Relaxed structures: MnB

Biaxial strain was applied to MnB in the (010) plane. Positive strain is tensile. The atoms and the rest of the lattice relaxed, so that the only stress is the imposed one.

MnB (Pnma), spin-polarized, relaxed in r2SCAN (VASP):
{"group": "Pnma", "cell": {"a": 5.487, "b": 2.956, "c": 4.109}, "sites": [["B", "4c", 0.0339, 0.25, 0.6161], ["Mn", "4c", 0.175, 0.25, 0.1222]]}

MnB (Pnma), -0.75% biaxial strain in the (010) plane, spin-polarized, relaxed in r2SCAN (VASP):
{"group": "Pnma", "cell": {"a": 5.446, "b": 2.969, "c": 4.078}, "sites": [["B", "4c", 0.0339, 0.25, 0.6165], ["Mn", "4c", 0.1749, 0.25, 0.1223]]}

MnB (Pnma), -0.75% biaxial strain in the (010) plane, spin-polarized, relaxed in PBEsol (GPAW):
{"group": "Pnma", "cell": {"a": 5.335, "b": 2.984, "c": 4.044}, "sites": [["B", "4c", 0.0343, 0.25, 0.6171], ["Mn", "4c", 0.1759, 0.25, 0.1231]]}

MnB (Pnma), +0.75% biaxial strain in the (010) plane, spin-polarized, relaxed in r2SCAN (VASP):
{"group": "Pnma", "cell": {"a": 5.529, "b": 2.944, "c": 4.14}, "sites": [["B", "4c", 0.0339, 0.25, 0.6159], ["Mn", "4c", 0.1749, 0.25, 0.1223]]}

MnB (Pnma), +0.75% biaxial strain in the (010) plane, spin-polarized, relaxed in PBEsol (GPAW):
{"group": "Pnma", "cell": {"a": 5.416, "b": 2.955, "c": 4.105}, "sites": [["B", "4c", 0.0341, 0.25, 0.6164], ["Mn", "4c", 0.1757, 0.25, 0.1229]]}

MnB (Pnma), +1.5% biaxial strain in the (010) plane, spin-polarized, relaxed in r2SCAN (VASP):
{"group": "Pnma", "cell": {"a": 5.57, "b": 2.933, "c": 4.171}, "sites": [["B", "4c", 0.0339, 0.25, 0.6156], ["Mn", "4c", 0.1747, 0.25, 0.1222]]}

MnB (Pnma), +1.5% biaxial strain in the (010) plane, spin-polarized, relaxed in PBEsol (GPAW):
{"group": "Pnma", "cell": {"a": 5.456, "b": 2.941, "c": 4.135}, "sites": [["B", "4c", 0.034, 0.25, 0.6162], ["Mn", "4c", 0.1757, 0.25, 0.1228]]}

MnB (Pnma), +1.5% biaxial strain in the (010) plane, other dimensions held, spin-polarized, relaxed in r2SCAN (VASP):
{"group": "Pnma", "cell": {"a": 5.57, "b": 2.956, "c": 4.171}, "sites": [["B", "4c", 0.0337, 0.25, 0.6153], ["Mn", "4c", 0.1748, 0.25, 0.1224]]}

MnB (Pnma), +1.5% biaxial strain in the (010) plane, other dimensions held, spin-polarized, relaxed in PBEsol (GPAW):
{"group": "Pnma", "cell": {"a": 5.456, "b": 2.97, "c": 4.135}, "sites": [["B", "4c", 0.0338, 0.25, 0.6159], ["Mn", "4c", 0.1756, 0.25, 0.1231]]}
